Relaxed structures: GaB3N2P2

In GaB3N2P2, every P atom was replaced by As or Sb. Each began in the structure of GaB3N2P2, and the atoms and the lattice relaxed within its symmetry.

GaB3N2P2 (Pmm2), unstable to distortion according to a learned potential, relaxed in rev-vdW-DF2 (VASP):
{"group": "Pmm2", "cell": {"a": 3.044, "b": 6.82, "c": 5.362}, "sites": [["B", "1a", 0, 0, 0.9302], ["B", "1c", 0.5, 0, 0.5132], ["B", "1d", 0.5, 0.5, 0.5641], ["Ga", "1b", 0, 0.5, 0.9956], ["N", "1a", 0, 0, 0.6476], ["N", "1d", 0.5, 0.5, 0.823], ["P", "1b", 0, 0.5, 0.3884], ["P", "1c", 0.5, 0, 0.1379]]}

GaB3N2As2 (Pmm2), unstable to distortion according to a learned potential, relaxed in rev-vdW-DF2 (VASP):
{"group": "Pmm2", "cell": {"a": 3.136, "b": 6.941, "c": 5.508}, "sites": [["As", "1b", 0, 0.5, 0.3934], ["As", "1c", 0.5, 0, 0.1312], ["B", "1a", 0, 0, 0.9123], ["B", "1c", 0.5, 0, 0.5124], ["B", "1d", 0.5, 0.5, 0.5812], ["Ga", "1b", 0, 0.5, 0.9948], ["N", "1a", 0, 0, 0.6413], ["N", "1d", 0.5, 0.5, 0.8335]]}

GaB3N2Sb2 (Pmm2), unstable to distortion according to a learned potential, relaxed in rev-vdW-DF2 (VASP):
{"group": "Pmm2", "cell": {"a": 3.328, "b": 6.731, "c": 5.88}, "sites": [["B", "1a", 0, 0, 0.8945], ["B", "1c", 0.5, 0, 0.5297], ["B", "1d", 0.5, 0.5, 0.5979], ["Ga", "1b", 0, 0.5, 0.9757], ["N", "1a", 0, 0, 0.6466], ["N", "1d", 0.5, 0.5, 0.835], ["Sb", "1b", 0, 0.5, 0.3859], ["Sb", "1c", 0.5, 0, 0.1347]]}

GaB3N2As2 (Pmm2), held on the lattice of GaB3N2P2, relaxed in rev-vdW-DF2 (VASP):
{"group": "Pmm2", "cell": {"a": 3.044, "b": 6.821, "c": 5.363}, "sites": [["As", "1b", 0, 0.5, 0.3915], ["As", "1c", 0.5, 0, 0.1344], ["B", "1a", 0, 0, 0.9132], ["B", "1c", 0.5, 0, 0.5135], ["B", "1d", 0.5, 0.5, 0.5796], ["Ga", "1b", 0, 0.5, 0.9956], ["N", "1a", 0, 0, 0.6382], ["N", "1d", 0.5, 0.5, 0.8339]]}
